Relaxed structures: In2PAs

In In2PAs, every P atom was replaced by N or Sb. Each began in the structure of In2PAs, and the atoms and the lattice relaxed within its symmetry.

In2PAs (P-4m2), relaxed in PBE+D3 (VASP):
{"group": "P-4m2", "cell": {"a": 4.262, "c": 6.025}, "sites": [["As", "1b", 0.5, 0.5, 0], ["In", "2g", 0, 0.5, 0.2587], ["P", "1d", 0, 0, 0.5]]}

In2NAs (P-4m2), relaxed in PBE (Quantum ESPRESSO):
{"group": "P-4m2", "cell": {"a": 3.959, "c": 5.623}, "sites": [["As", "1b", 0.5, 0.5, 0], ["In", "2g", 0, 0.5, 0.3007], ["N", "1d", 0, 0, 0.5]]}

In2NAs (P-4m2), relaxed in PBE+D3 (VASP):
{"group": "P-4m2", "cell": {"a": 3.939, "c": 5.57}, "sites": [["As", "1b", 0.5, 0.5, 0], ["In", "2g", 0, 0.5, 0.3011], ["N", "1d", 0, 0, 0.5]]}

In2SbAs (P-4m2), relaxed in PBE+D3 (VASP):
{"group": "P-4m2", "cell": {"a": 4.501, "c": 6.35}, "sites": [["As", "1b", 0.5, 0.5, 0], ["In", "2g", 0, 0.5, 0.2336], ["Sb", "1d", 0, 0, 0.5]]}
